Crystal record: LiBiPb2O6 (R3)

LiBiPb2O6 was built from LiBiTi2O6 (R3) by replacing Ti by Pb.

Method
We optimised the atoms and lattice with plane-wave PBEsol in VASP, keeping the symmetry. We then ran the hybrid r2SCANh (VASP) on the result. For comparison we relaxed it with the machine-learned potential MACE-MPA-0.

Computing times, on virtual CPUs of a shared server
Method | k-points | One run
PBEsol (VASP) | 6×6×6 | 4.5 min on 1 CPU
r2SCAN (VASP) | 6×6×6 | 4.1 min on 2 CPUs
r2SCANh (VASP) | 3×3×3 | 4.1 min on 6 CPUs
MACE-MPA-0 | n/a | under 1 s on 1 CPU
One run is the wall time to compute the 10-atom cell from scratch, at fixed geometry with those k-points, plus any analysis of its bands, orbitals and charges, which differs between methods.

Spin-orbit coupling is left out of the properties listed below, though the crystal holds Bi and Pb. In PBEsol, the conduction edge lies off the points of symmetry and was only roughly located, which at times puts the electron mass 10% or more off. In PBEsol, the valence edge lies off the points of symmetry and was only roughly located, which at times puts the hole mass 10% or more off.

Structure
The crystal is trigonal (R3). Its primitive cell in fractional coordinates:
a, b, c = 5.889, 5.889, 5.889 Å; α, β, γ = 58.57°, 58.57°, 58.57°
Li 0.6923 0.6923 0.6923
O 0.2937 0.8519 0.6306
O 0.8519 0.6306 0.2937
O 0.6306 0.2937 0.8519
O 0.3667 0.8005 0.1165
O 0.1165 0.3667 0.8005
O 0.8005 0.1165 0.3667
Pb 0.9869 0.9869 0.9869
Pb 0.4853 0.4853 0.4853
Bi 0.2098 0.2098 0.2098

Li has 6 O at 2.18 to 2.39 Å; Bi has 6 O at 2.34 to 2.36 Å; Pb has 6 O at 2.14 to 2.27 Å.

Stability
At 0 K, MACE-MPA-0 finds no imaginary vibration in a supercell of 80 atoms.

Properties
Property | Method and value
Band gap (eV) | PBEsol gives 0.82, r2SCANh gives 1.53
Formation energy (eV/atom) | PBEsol gives −1.166, MACE-MPA-0 gives −1.244
Volume per atom (Å³) | PBEsol gives 13.97, MACE-MPA-0 gives 14.44
Bulk modulus (GPa) | MACE-MPA-0 gives 75
Harmonic-mean electron mass (m_e) | PBEsol gives 2.283
Harmonic-mean hole mass (m_e) | PBEsol gives 1.89

In PBEsol the gap is indirect; the valence edge is mainly O p; the conduction edge is mainly O p and Pb s.